Relaxed structures: Ni2SeS3

Sheets with different numbers of (0001) layers were taken from layered Ni2SeS3, stacked as in the bulk. Each sheet stands free in vacuum, and its atoms and in-plane lattice relaxed.

Ni2SeS3 (P-3m1), relaxed in rVV10:
{"group": "P-3m1", "cell": {"a": 6.931, "c": 4.88}, "sites": [["Ni", "1a", 0, 0, 0], ["Ni", "3e", 0, 0.5, 0], ["S", "6i", 0.1694, 0.3388, 0.7701], ["Se", "2d", "1/3", "2/3", 0.2877]]}

A sheet of Ni2SeS3 (P-3m1), 1 layer, relaxed in r2SCAN+D3(BJ):
12
Lattice="6.6793 0 0 -3.3397 5.7845 0 0 0 15.8078" pbc="T T F"
Se 3.34 1.928 6.538
S 0 1.942 6.752
S -1.658 4.814 6.752
S 1.658 4.814 6.752
Ni 0 0 7.904
Ni 3.34 0 7.904
Ni -1.67 2.892 7.904
Ni 1.67 2.892 7.904
S 1.682 0.971 9.056
S 4.998 0.971 9.056
S 3.34 3.843 9.056
Se 0 3.856 9.27

A sheet of Ni2SeS3 (P-3m1), 1 layer, relaxed in rVV10:
12
Lattice="6.8066 0 0 -3.4033 5.8947 0 0 0 15.8078" pbc="T T F"
Se 3.403 1.965 6.508
S 0 1.981 6.743
S -1.688 4.904 6.743
S 1.688 4.904 6.743
Ni 0 0 7.904
Ni 3.403 0 7.904
Ni -1.702 2.947 7.904
Ni 1.702 2.947 7.904
S 1.715 0.99 9.065
S 5.091 0.99 9.065
S 3.403 3.914 9.065
Se 0 3.93 9.3

A sheet of Ni2SeS3 (P-3m1), 2 layers, relaxed in r2SCAN+D3(BJ):
24
Lattice="6.7317 0 0 -3.3659 5.8298 0 0 0 20.6883" pbc="T T F"
Se 3.366 1.943 6.547
S 0 1.964 6.787
S -1.665 4.848 6.787
S 1.665 4.848 6.787
Ni 0 0 7.933
Ni 3.366 0.01 7.934
Ni 1.692 2.91 7.934
Ni 5.04 2.91 7.934
S 1.699 0.981 9.052
S 5.033 0.981 9.052
S 3.366 3.868 9.052
Se 0 3.887 9.27
Se 3.366 1.943 11.418
S 0 1.962 11.636
S -1.667 4.849 11.636
S 1.667 4.849 11.636
Ni 0 0 12.756
Ni -1.674 2.92 12.754
Ni 1.674 2.92 12.754
Ni 0 5.82 12.754
S 1.701 0.982 13.901
S 5.031 0.982 13.901
S 3.366 3.865 13.901
Se 0 3.887 14.141

A sheet of Ni2SeS3 (P-3m1), 2 layers, relaxed in rVV10:
24
Lattice="6.8676 0 0 -3.4338 5.9475 0 0 0 20.6883" pbc="T T F"
Se 3.434 1.983 6.479
S 0 2.006 6.743
S -1.697 4.945 6.743
S 1.697 4.945 6.743
Ni 0 0 7.901
Ni 3.434 0.01 7.9
Ni 1.726 2.969 7.9
Ni 5.142 2.969 7.9
S 1.737 1.003 9.029
S 5.131 1.003 9.029
S 3.434 3.942 9.029
Se 0 3.965 9.267
Se 3.434 1.983 11.421
S 0 2.005 11.659
S -1.697 4.945 11.659
S 1.697 4.945 11.659
Ni 0 0 12.787
Ni -1.708 2.979 12.789
Ni 1.708 2.979 12.789
Ni 0 5.937 12.789
S 1.737 1.003 13.946
S 5.131 1.003 13.946
S 3.434 3.942 13.946
Se 0 3.965 14.209
